Relaxed structures: Cd2SeTe

Films of Cd2SeTe with (100) faces were cut to different thicknesses. Each has the bulk's composition, and bare surfaces. Indices refer to the conventional cell of the ordered crystal (P4/nmm). The in-plane lattice was held at the bulk's, and all atoms relaxed.

The (100) surface of Cd2SeTe (P4/nmm), 4.2 Å film, relaxed in PBEsol (GPAW):
8
Lattice="4.1026 0 0 0 11.6951 0 0 0 15.0775" pbc="T T F"
Te 0 10.233 6.169
Se 0 4.388 6.459
Cd 0 1.497 7.085
Cd 0 7.253 7.054
Cd 2.051 4.443 8.023
Cd 2.051 10.198 7.992
Se 2.051 7.307 8.619
Te 2.051 1.462 8.909

The (100) surface of Cd2SeTe (P4/nmm), 6.2 Å film, relaxed in r2SCAN (VASP):
12
Lattice="4.1759 0 0 0 11.8113 0 0 0 17.155" pbc="T T F"
Te 0 10.119 6.367
Se 0 4.565 6.596
Cd 0 1.962 6.714
Cd 0 7.328 6.732
Te 2.088 1.237 8.578
Cd 2.088 4.505 8.578
Se 2.088 7.248 8.578
Cd 2.088 10.076 8.578
Cd 0 1.962 10.441
Cd 0 7.328 10.423
Se 0 4.565 10.559
Te 0 10.119 10.788

The (100) surface of Cd2SeTe (P4/nmm), 6.2 Å film, relaxed in PBEsol (GPAW):
12
Lattice="4.1026 0 0 0 11.6951 0 0 0 17.155" pbc="T T F"
Te 0 10.036 6.391
Se 0 4.528 6.63
Cd 0 1.93 6.724
Cd 0 7.258 6.741
Te 2.051 1.197 8.578
Cd 2.051 4.447 8.578
Se 2.051 7.191 8.578
Cd 2.051 9.976 8.578
Cd 0 1.93 10.431
Cd 0 7.258 10.414
Se 0 4.528 10.525
Te 0 10.036 10.764

The (100) surface of Cd2SeTe (P4/nmm), 8.3 Å film, relaxed in PBEsol (GPAW):
16
Lattice="4.1026 0 0 0 11.6951 0 0 0 19.2326" pbc="T T F"
Te 0 9.875 5.548
Se 0 4.683 5.798
Cd 2.051 11.204 6.731
Cd 2.051 5.663 6.984
Cd 0 2.98 7.704
Cd 0 8.618 7.977
Te 2.051 1.412 8.654
Se 2.051 7.321 8.929
Se 0 4.374 10.303
Te 0 10.283 10.579
Cd 2.051 3.077 11.255
Cd 2.051 8.715 11.528
Cd 0 6.032 12.248
Cd 0 0.491 12.501
Se 2.051 7.012 13.434
Te 2.051 1.82 13.685
